Relaxed structures: BaRuO3

In BaRuO3, one O atom in 18 (site 1 of 2) was replaced by H or As. All runs used one cell of 30 atoms, in which the atoms and the lattice relaxed.

H substituting for O (site 1 of 2) in BaRuO3 (P63/mmc), 1 in 18, relaxed in r2SCAN:
{"group": "Amm2", "cell": {"a": 14.014, "b": 5.708, "c": 9.88}, "sites": [["Ba", "2a", 0, 0, 0.0001], ["Ba", "2b", 0.5, 0, 0.995], ["Ba", "4c", 0.1604, 0, 0.3337], ["Ba", "4c", 0.3339, 0, 0.6704], ["H", "2b", 0.5, 0, 0.4676], ["O", "2a", 0, 0, 0.511], ["O", "4c", 0.1741, 0, 0.8315], ["O", "4c", 0.3208, 0, 0.1774], ["O", "4d", 0, 0.2332, 0.747], ["O", "4e", 0.5, 0.2287, 0.2406], ["O", "8f", 0.1678, 0.2485, 0.0781], ["O", "8f", 0.3377, 0.247, 0.9283], ["Ru", "4c", 0.0896, 0, 0.6665], ["Ru", "4c", 0.2513, 0, 0.001], ["Ru", "4c", 0.4125, 0, 0.3322]]}

H substituting for O (site 1 of 2) in BaRuO3 (P63/mmc), 1 in 18, relaxed in PBEsol:
{"group": "Amm2", "cell": {"a": 13.966, "b": 5.654, "c": 9.782}, "sites": [["Ba", "2a", 0, 0, 0.0065], ["Ba", "2b", 0.5, 0, 0.9994], ["Ba", "4c", 0.1664, 0, 0.33], ["Ba", "4c", 0.3406, 0, 0.6662], ["H", "2a", 0, 0, 0.5318], ["O", "2b", 0.5, 0, 0.4889], ["O", "4c", 0.1826, 0, 0.8201], ["O", "4c", 0.3241, 0, 0.17], ["O", "4d", 0, 0.2279, 0.7612], ["O", "4e", 0.5, 0.2333, 0.2517], ["O", "8f", 0.1608, 0.2465, 0.0692], ["O", "8f", 0.3331, 0.2487, 0.9244], ["Ru", "4c", 0.0878, 0, 0.6683], ["Ru", "4c", 0.2485, 0, 0.9991], ["Ru", "4c", 0.4097, 0, 0.333]]}

H substituting for O (site 1 of 2) in BaRuO3 (P63/mmc), 1 in 18, relaxed in r2SCAN+rVV10:
{"group": "Amm2", "cell": {"a": 13.966, "b": 5.685, "c": 9.838}, "sites": [["Ba", "2a", 0, 0, 0.0001], ["Ba", "2b", 0.5, 0, 0.9949], ["Ba", "4c", 0.1601, 0, 0.3337], ["Ba", "4c", 0.3345, 0, 0.6704], ["H", "2b", 0.5, 0, 0.4689], ["O", "2a", 0, 0, 0.51], ["O", "4c", 0.1741, 0, 0.8315], ["O", "4c", 0.321, 0, 0.1775], ["O", "4d", 0, 0.2347, 0.7473], ["O", "4e", 0.5, 0.2308, 0.2401], ["O", "8f", 0.1678, 0.2485, 0.0782], ["O", "8f", 0.3377, 0.2472, 0.9283], ["Ru", "4c", 0.0896, 0, 0.6665], ["Ru", "4c", 0.2513, 0, 0.0009], ["Ru", "4c", 0.4125, 0, 0.3321]]}

H substituting for O (site 1 of 2) in BaRuO3 (P63/mmc), 1 in 18, relaxed in HSE06:
{"group": "Amm2", "cell": {"a": 13.88, "b": 5.727, "c": 9.799}, "sites": [["Ba", "2a", 0, 0, 0.003], ["Ba", "2b", 0.5, 0, 0.99], ["Ba", "4c", 0.1621, 0, 0.3368], ["Ba", "4c", 0.3359, 0, 0.6686], ["H", "2b", 0.5, 0, 0.4655], ["O", "2a", 0, 0, 0.5091], ["O", "4c", 0.1761, 0, 0.8354], ["O", "4c", 0.3209, 0, 0.1735], ["O", "4d", 0, 0.2247, 0.7524], ["O", "4e", 0.5, 0.2344, 0.2377], ["O", "8f", 0.1677, 0.2481, 0.58], ["O", "8f", 0.3358, 0.2498, 0.927], ["Ru", "4c", 0.0881, 0, 0.6677], ["Ru", "4c", 0.2514, 0, 0.0022], ["Ru", "4c", 0.4142, 0, 0.3279]]}

As substituting for O (site 1 of 2) in BaRuO3 (P63/mmc), 1 in 18, relaxed in r2SCAN:
{"group": "Amm2", "cell": {"a": 14.335, "b": 5.782, "c": 9.958}, "sites": [["As", "2b", 0.5, 0, 0.531], ["Ba", "2a", 0, 0, 0], ["Ba", "2b", 0.5, 0, 0.9919], ["Ba", "4c", 0.1583, 0, 0.3341], ["Ba", "4c", 0.3152, 0, 0.6759], ["O", "2a", 0, 0, 0.51], ["O", "4c", 0.1608, 0, 0.8365], ["O", "4c", 0.3328, 0, 0.1501], ["O", "4d", 0, 0.2339, 0.7406], ["O", "4e", 0.5, 0.2284, 0.2635], ["O", "8f", 0.1669, 0.2456, 0.0849], ["O", "8f", 0.3194, 0.2486, 0.9057], ["Ru", "4c", 0.0877, 0, 0.6662], ["Ru", "4c", 0.2468, 0, 0.9986], ["Ru", "4c", 0.4093, 0, 0.3369]]}

As substituting for O (site 1 of 2) in BaRuO3 (P63/mmc), 1 in 18, relaxed in PBEsol:
{"group": "Amm2", "cell": {"a": 14.276, "b": 5.72, "c": 9.861}, "sites": [["As", "2a", 0, 0, 0.4642], ["Ba", "2a", 0, 0, 0.007], ["Ba", "2b", 0.5, 0, 0.0007], ["Ba", "4c", 0.1856, 0, 0.3244], ["Ba", "4c", 0.342, 0, 0.6661], ["O", "2b", 0.5, 0, 0.4915], ["O", "4c", 0.165, 0, 0.8515], ["O", "4c", 0.34, 0, 0.1626], ["O", "4d", 0, 0.2298, 0.7345], ["O", "4e", 0.5, 0.235, 0.2603], ["O", "8f", 0.1817, 0.2495, 0.096], ["O", "8f", 0.3327, 0.2447, 0.9146], ["Ru", "4c", 0.0914, 0, 0.6615], ["Ru", "4c", 0.253, 0, 0.0015], ["Ru", "4c", 0.4116, 0, 0.3345]]}

As substituting for O (site 1 of 2) in BaRuO3 (P63/mmc), 1 in 18, relaxed in r2SCAN+rVV10:
{"group": "Amm2", "cell": {"a": 14.286, "b": 5.756, "c": 9.908}, "sites": [["As", "2a", 0, 0, 0.4685], ["Ba", "2a", 0, 0, 0.0089], ["Ba", "2b", 0.5, 0, 0.9998], ["Ba", "4c", 0.1846, 0, 0.3244], ["Ba", "4c", 0.3422, 0, 0.6658], ["O", "2b", 0.5, 0, 0.491], ["O", "4c", 0.167, 0, 0.8493], ["O", "4c", 0.3393, 0, 0.163], ["O", "4d", 0, 0.2302, 0.7378], ["O", "4e", 0.5, 0.2355, 0.2587], ["O", "8f", 0.1804, 0.2488, 0.0941], ["O", "8f", 0.3331, 0.2455, 0.9149], ["Ru", "4c", 0.0907, 0, 0.6639], ["Ru", "4c", 0.2531, 0, 0.0013], ["Ru", "4c", 0.4124, 0, 0.3337]]}

As substituting for O (site 1 of 2) in BaRuO3 (P63/mmc), 1 in 18, relaxed in HSE06:
{"group": "Amm2", "cell": {"a": 14.279, "b": 5.771, "c": 9.882}, "sites": [["As", "2b", 0.5, 0, 0.531], ["Ba", "2a", 0, 0, 0.9988], ["Ba", "2b", 0.5, 0, 0.9882], ["Ba", "4c", 0.1603, 0, 0.3323], ["Ba", "4c", 0.3144, 0, 0.6761], ["O", "2a", 0, 0, 0.5111], ["O", "4c", 0.1602, 0, 0.8317], ["O", "4c", 0.3302, 0, 0.1599], ["O", "4d", 0, 0.2403, 0.7355], ["O", "4e", 0.5, 0.2291, 0.2597], ["O", "8f", 0.1675, 0.2431, 0.0851], ["O", "8f", 0.3179, 0.242, 0.91], ["Ru", "4c", 0.085, 0, 0.6659], ["Ru", "4c", 0.2467, 0, 0.9984], ["Ru", "4c", 0.4116, 0, 0.3357]]}
